Relaxed structures: Mg2AgAlTe4

In Mg2AgAlTe4, every Mg atom was replaced by Ca, Cd or Hg. Each began in the structure of Mg2AgAlTe4, and the atoms and the lattice relaxed within its symmetry.

Mg2AgAlTe4 (I-42m), relaxed in LDA (Quantum ESPRESSO):
{"group": "I-42m", "cell": {"a": 6.294, "c": 12.362}, "sites": [["Ag", "2a", 0, 0, 0], ["Al", "2b", 0, 0, 0.5], ["Mg", "4d", 0, 0.5, 0.25], ["Te", "8i", 0.2411, 0.2411, 0.6199]]}

Ca2AgAlTe4 (I-42m), relaxed in LDA (Quantum ESPRESSO):
{"group": "I-42m", "cell": {"a": 6.425, "c": 13.455}, "sites": [["Ag", "2a", 0, 0, 0], ["Al", "2b", 0, 0, 0.5], ["Ca", "4d", 0, 0.5, 0.25], ["Te", "8i", 0.2393, 0.2393, 0.6072]]}

Hg2AgAlTe4 (I-42m), relaxed in r2SCAN+rVV10 (VASP):
{"group": "I-42m", "cell": {"a": 6.439, "c": 12.562}, "sites": [["Ag", "2a", 0, 0, 0], ["Al", "2b", 0, 0, 0.5], ["Hg", "4d", 0, 0.5, 0.25], ["Te", "8i", 0.2402, 0.2402, 0.6164]]}

Cd2AgAlTe4 (I-42m), held on the lattice of Mg2AgAlTe4, relaxed in r2SCAN (VASP):
{"group": "I-42m", "cell": {"a": 6.427, "c": 12.472}, "sites": [["Ag", "2a", 0, 0, 0], ["Al", "2b", 0, 0, 0.5], ["Cd", "4d", 0, 0.5, 0.25], ["Te", "8i", 0.2389, 0.2389, 0.6173]]}

Cd2AgAlTe4 (I-42m), held on the lattice of Mg2AgAlTe4, relaxed in PBEsol (VASP):
{"group": "I-42m", "cell": {"a": 6.366, "c": 12.485}, "sites": [["Ag", "2a", 0, 0, 0], ["Al", "2b", 0, 0, 0.5], ["Cd", "4d", 0, 0.5, 0.25], ["Te", "8i", 0.242, 0.242, 0.6174]]}

Cd2AgAlTe4 (I-42m), held on the lattice of Mg2AgAlTe4, relaxed in LDA (Quantum ESPRESSO):
{"group": "I-42m", "cell": {"a": 6.294, "c": 12.36}, "sites": [["Ag", "2a", 0, 0, 0], ["Al", "2b", 0, 0, 0.5], ["Cd", "4d", 0, 0.5, 0.25], ["Te", "8i", 0.2424, 0.2424, 0.6177]]}

Cd2AgAlTe4 (I-42m), held on the lattice of Mg2AgAlTe4, relaxed in r2SCAN+rVV10 (VASP):
{"group": "I-42m", "cell": {"a": 6.401, "c": 12.426}, "sites": [["Ag", "2a", 0, 0, 0], ["Al", "2b", 0, 0, 0.5], ["Cd", "4d", 0, 0.5, 0.25], ["Te", "8i", 0.2394, 0.2394, 0.6173]]}
